Computed properties of Bi4Sb4Se5STe6 (Pm)

Bi4Sb4Se5STe6 was modelled from Bi2Sb2S3Te3 (R3m; itself made from Bi2Sb2Se3Te3 by substitution) by replacing 83.3% of the S by Se in an ordered pattern.

Structure relaxed by PBE+D3(BJ) in the program VASP. Relaxed separately: the machine-learned potential PET-OMAD-S+D3(BJ).

Computing times, on virtual CPUs of a shared server
Method | k-points | One run
PBE+D3(BJ) (VASP) | 5×3×1 | not given
HSE06@PBE (GPAW) | 3×2×1 | 2.7 min on 6 CPUs
PET-OMAD-S+D3(BJ) | n/a | under 1 s on 1 CPU
One run is the wall time to compute the 20-atom cell from scratch, at fixed geometry with those k-points, plus any analysis of its bands, orbitals and charges, which differs between methods.

Spin-orbit coupling is left out of the properties listed below, though the crystal holds Bi and Te. The formation energy's elemental references include the S8 molecule.

The crystal is monoclinic (Pm). Its primitive cell in POSCAR format:
Bi4Sb4Se5STe6
1.0
-4.1949 0.0036 0.0015
0.0063 7.267 0.0006
-0.0089 -2.4317 -19.377
Se S Sb Te Bi
5 1 4 6 4
Direct
0 0.9971 0.9926
0.5 0.4989 0.9931
0.5 0.0026 0.5072
0 0.5012 0.5055
0 0.8929 0.6822
0.5 0.3919 0.6737
0 0.3018 0.9009
0.5 0.8007 0.8993
0 0.8053 0.4138
0.5 0.3043 0.4137
0.5 0.8949 0.1835
0 0.3942 0.1831
0.5 0.107 0.8112
0 0.6014 0.8105
0 0.1069 0.3237
0.5 0.6077 0.3238
0 0.2038 0.6027
0.5 0.6958 0.6025
0 0.6961 0.0887
0.5 0.1954 0.0883

Property | PBE+D3(BJ) | PET-OMAD-S+D3(BJ)
Band gap (eV) | 0.28 | n/a
Formation energy (eV/atom) | −0.275 | −0.267
Volume per atom (Å³) | 29.53 | 27.90
Bulk modulus (GPa) | n/a | 47

The PBE+D3(BJ) gap is so narrow that the bands may be crossed or inverted.

At 0 K, PET-OMAD-S+D3(BJ) finds no imaginary vibration in a supercell of 40 atoms. Its PBE+D3(BJ) energy of mixing from Bi2Sb2S3Te3 and Bi2Sb2Se3Te3 in the R3m structure is +3 meV/atom.